Relaxed structures: ZnSnP2

In ZnSnP2, a fraction x of the Sn atoms was replaced by Si. Every composition used one cell of 16 atoms with 4 of these sites, and the atoms and the lattice relaxed.

ZnSnP2 (Fdd2), relaxed in HSE06 (VASP):
{"group": "Fdd2", "cell": {"a": 8.014, "b": 8.016, "c": 11.34}, "sites": [["P", "16b", 0.0087, 0.2587, 0.625], ["Sn", "8a", 0, 0, 0.75], ["Zn", "8a", 0, 0, 0.25]]}

ZnSnP2 (Fdd2), relaxed in PBEsol (VASP):
{"group": "Fdd2", "cell": {"a": 7.954, "b": 7.959, "c": 11.27}, "sites": [["P", "16b", 0.012, 0.2619, 0.625], ["Sn", "8a", 0, 0, 0.75], ["Zn", "8a", 0, 0, 0.2499]]}

Zn4Sn3SiP8 (C2), relaxed in PBEsol (VASP):
{"group": "C2", "cell": {"a": 7.857, "b": 11.07, "c": 7.863, "beta": 90.01}, "sites": [["P", "4c", 0.0107, 0.6175, 0.7406], ["P", "4c", 0.0143, 0.1242, 0.2629], ["P", "4c", 0.2394, 0.3714, 0.0126], ["P", "4c", 0.2422, 0.3869, 0.4881], ["Si", "2b", 0, 0.5014, 0.5], ["Sn", "2a", 0, 0.9993, 0], ["Sn", "4c", 0.2479, 0.2501, 0.7435], ["Zn", "2a", 0, 0.5004, 0], ["Zn", "2b", 0, 0.9985, 0.5], ["Zn", "4c", 0.248, 0.7502, 0.7429]]}

Zn2SnSiP4 (C2), relaxed in HSE06 (VASP):
{"group": "C2", "cell": {"a": 7.817, "b": 10.902, "c": 5.528, "beta": 135.0}, "sites": [["P", "4c", 0.2287, 0.1332, 0.4805], ["P", "4c", 0.2481, 0.3668, 0.9768], ["Si", "2b", 0, 0.25, 0.5], ["Sn", "2a", 0, 0.5, 0], ["Zn", "2a", 0, 0, 0], ["Zn", "2b", 0, 0.7501, 0.5]]}

Zn2SnSiP4 (C2), relaxed in PBEsol (VASP):
{"group": "C2", "cell": {"a": 7.761, "b": 10.859, "c": 5.489, "beta": 134.98}, "sites": [["P", "4c", 0.2285, 0.1334, 0.9825], ["P", "4c", 0.2461, 0.8666, 0.4746], ["Si", "2b", 0, 0.25, 0.5], ["Sn", "2a", 0, 0.5, 0], ["Zn", "2a", 0, 0.9999, 0], ["Zn", "2b", 0, 0.75, 0.5]]}

Zn2SnSiP4 (C2), relaxed in r2SCAN (VASP):
{"group": "C2", "cell": {"a": 7.792, "b": 10.887, "c": 5.509, "beta": 135.0}, "sites": [["P", "4c", 0.2284, 0.8667, 0.477], ["P", "4c", 0.2487, 0.1334, 0.0205], ["Si", "2b", 0, 0.7501, 0.5], ["Sn", "2a", 0, 0.5001, 0], ["Zn", "2a", 0, 0.9999, 0], ["Zn", "2b", 0, 0.2498, 0.5]]}

Zn4SnSi3P8 (C2), relaxed in HSE06 (VASP):
{"group": "C2", "cell": {"a": 7.723, "b": 10.683, "c": 7.729, "beta": 90.0}, "sites": [["P", "4c", 0.0088, 0.3676, 0.7388], ["P", "4c", 0.0125, 0.8742, 0.2612], ["P", "4c", 0.2409, 0.1214, 0.51], ["P", "4c", 0.2416, 0.1371, 0.9881], ["Si", "2b", 0, 0.9986, 0.5], ["Si", "4c", 0.2472, 0.2499, 0.7428], ["Sn", "2a", 0, 0.5007, 0], ["Zn", "2a", 0, 0.9989, 0], ["Zn", "2b", 0, 0.502, 0.5], ["Zn", "4c", 0.2484, 0.7498, 0.7448]]}

Zn4SnSi3P8 (C2), relaxed in PBEsol (VASP):
{"group": "C2", "cell": {"a": 7.666, "b": 10.655, "c": 7.674, "beta": 90.01}, "sites": [["P", "4c", 0.0061, 0.3673, 0.7359], ["P", "4c", 0.0098, 0.8743, 0.2584], ["P", "4c", 0.2386, 0.1371, 0.9912], ["P", "4c", 0.2436, 0.1215, 0.5075], ["Si", "2b", 0, 0.9987, 0.5], ["Si", "4c", 0.2474, 0.2498, 0.7433], ["Sn", "2a", 0, 0.5006, 0], ["Zn", "2a", 0, 0.9986, 0], ["Zn", "2b", 0, 0.5023, 0.5], ["Zn", "4c", 0.2479, 0.7499, 0.7446]]}

Zn4SnSi3P8 (C2), relaxed in r2SCAN (VASP):
{"group": "C2", "cell": {"a": 7.693, "b": 10.675, "c": 7.7, "beta": 90.01}, "sites": [["P", "4c", 0.0076, 0.3673, 0.7371], ["P", "4c", 0.0109, 0.8743, 0.2596], ["P", "4c", 0.2401, 0.1372, 0.9897], ["P", "4c", 0.2426, 0.1214, 0.5086], ["Si", "2b", 0, 0.9986, 0.5], ["Si", "4c", 0.2474, 0.2498, 0.743], ["Sn", "2a", 0, 0.5005, 0], ["Zn", "2a", 0, 0.9992, 0], ["Zn", "2b", 0, 0.5019, 0.5], ["Zn", "4c", 0.2484, 0.7498, 0.7446]]}

ZnSiP2 (Fdd2), relaxed in HSE06 (VASP):
{"group": "Fdd2", "cell": {"a": 7.635, "b": 7.636, "c": 10.456}, "sites": [["P", "16b", 0.0101, 0.2602, 0.125], ["Si", "8a", 0, 0, 0.75], ["Zn", "8a", 0, 0, 0.2499]]}

ZnSiP2 (Fdd2), relaxed in PBEsol (VASP):
{"group": "Fdd2", "cell": {"a": 7.575, "b": 7.579, "c": 10.44}, "sites": [["P", "16b", 0.0075, 0.2575, 0.125], ["Si", "8a", 0, 0, 0.75], ["Zn", "8a", 0, 0, 0.25]]}

ZnSiP2 (Fdd2), relaxed in r2SCAN (VASP):
{"group": "Fdd2", "cell": {"a": 7.598, "b": 7.604, "c": 10.45}, "sites": [["P", "16b", 0.0086, 0.2588, 0.1251], ["Si", "8a", 0, 0, 0.7501], ["Zn", "8a", 0, 0, 0.2498]]}
